Trigonal Nb5Mn5Si6 from first principles

The starting structure is that of Mn5Si3 (P6_3/mcm), with half of the Mn replaced by Nb in one ordered arrangement.

Structure relaxed by PBE in a DFT program. Relaxed separately: the machine-learned potential PET-OMat-S and r2SCAN.

Computing times, on virtual CPUs of a shared Intel Xeon (Granite Rapids) server
Method | k-points | One run
PBE | 5×5×6 | 2.3 min on 4 CPUs
r2SCAN | 5×5×6 | 1.8 min on 6 CPUs
PET-OMat-S | n/a | under 1 s on 1 CPU
One run is the wall time to compute the 16-atom cell from scratch, at fixed geometry with those k-points, plus any analysis of its bands, orbitals and charges, which differs between methods.

The density of states is a broadened average over interpolated bands, and can be 20% or more from the value at the Fermi level itself. The formation energy's elemental references include antiferromagnetic fcc Mn. Bulk Nb5Mn5Si6 was computed with parallel spins. At its relaxed geometry under PBE, one antiparallel start ends within 15 meV per magnetic atom, so the true order is left open.

Property | PBE | PET-OMat-S | r2SCAN
Formation energy (eV/atom) | −0.421 | −0.422 | n/a
Spin moment per atom (μB) | 0.58 | n/a | 0.89
Volume per atom (Å³) | 14.35 | 14.49 | n/a
Bulk modulus (GPa) | n/a | 158 | n/a
Density of states within 0.4 eV of E_F (states/eV per atom) | 0.80 | n/a | 0.54

It has no band gap in PBE, and the states at the Fermi level are mainly Mn d and Nb d.

At 0 K, PET-OMat-S finds no imaginary vibration in a supercell of 32 atoms.

{"space_group": "P31m (No. 157)", "abc_angstrom": [7.237, 7.237, 5.063], "angles": [90, 90, 120], "sites": [["Si", "3c", 0, 0.4015, 0.7988], ["Si", "3c", 0, 0.6164, 0.2189], ["Mn", "3c", 0, 0.2567, 0.2539], ["Mn", "2b", 0.3333, 0.6667, 0.0095], ["Nb", "3c", 0, 0.7583, 0.7242], ["Nb", "2b", 0.3333, 0.6667, 0.4968]]}